Crystal record: LaTiAlGe2 (I-4m2)

The starting structure is a calculated one from the Alexandria database (agm005015720).

Our DFT code relaxed the cell in r2SCAN, with our DFT code's soft PAW datasets, plane waves to 500 eV, Gaussian smearing of 0.1 eV. That geometry also served for LDA (VASP). A copy was also relaxed with PBEsol (our DFT code) and the machine-learned potential PET-OMat-S.

Computing times, on virtual CPUs of a shared AMD EPYC server
Method | k-points | One run
r2SCAN (our DFT code) | 10×10×10 | 63 s on 1 CPU
r2SCAN (VASP) | 10×10×10 | not given
PBEsol (our DFT code) | 10×10×10 | 39 s on 1 CPU
LDA (VASP) | 10×10×10 | not given
mBEEF (VASP) | 10×10×10 | not given
r2SCAN+SOC (our DFT code) | 10×10×10 | 2.3 min on 1 CPU
PET-OMat-S | n/a | under 1 s on 1 CPU
PBEsol+DMFT (w2dynamics) | 8×8×8 | not given
One run is the wall time to compute the 5-atom cell from scratch, at fixed geometry with those k-points, plus any analysis of its bands, orbitals and charges, which differs between methods. DMFT's k-points and times are for primitive cells, which can have fewer atoms, and one run covers its bands and all the iterations of its loop.

The density of states is a broadened average over interpolated bands, and can be 20% or more from the value at the Fermi level itself.

The crystal is tetragonal (I-4m2). Its primitive cell in extended XYZ format, in Å:
5
Lattice="-4.1107 0 0 0 4.1107 0 2.0554 -2.0554 -6.0134" pbc="T T T"
Al -2.055 0 -3.007
Ti 0 2.055 -3.007
Ge -2.055 2.055 -1.388
Ge 0 0 -4.625
La 0 0 0

Property | r2SCAN | PBEsol | PET-OMat-S | LDA
Formation energy (eV/atom) | −0.681 | −0.668 | −0.616 | n/a
Volume per atom (Å³) | 20.32 | 19.73 | 20.43 | n/a
Bulk modulus (GPa) | n/a | 93 | 83 | n/a
Density of states at E_F (states/eV per atom) | 0.65 | 0.70 | n/a | 0.75
Shear modulus (GPa) | n/a | 51 | 43 | n/a
Debye temperature from elasticity (K) | n/a | 358 | 331 | n/a
Highest phonon at Γ (cm⁻¹) | n/a | 305 | 289 | n/a

It has no band gap in r2SCAN, and the states at the Fermi level are mainly Ti d and La d. Dynamical mean-field theory (PBEsol+DMFT in w2dynamics; U = 3.7 eV and J = 0.57 eV on Ti d; no 4f states) describes the paramagnet at 600 K. Such results depend on U and J. The paramagnet is a Fermi liquid. It has a mass enhancement of 1.1 and no large unscreened d moment.

At 0 K, PBEsol finds no imaginary vibration at the zone centre.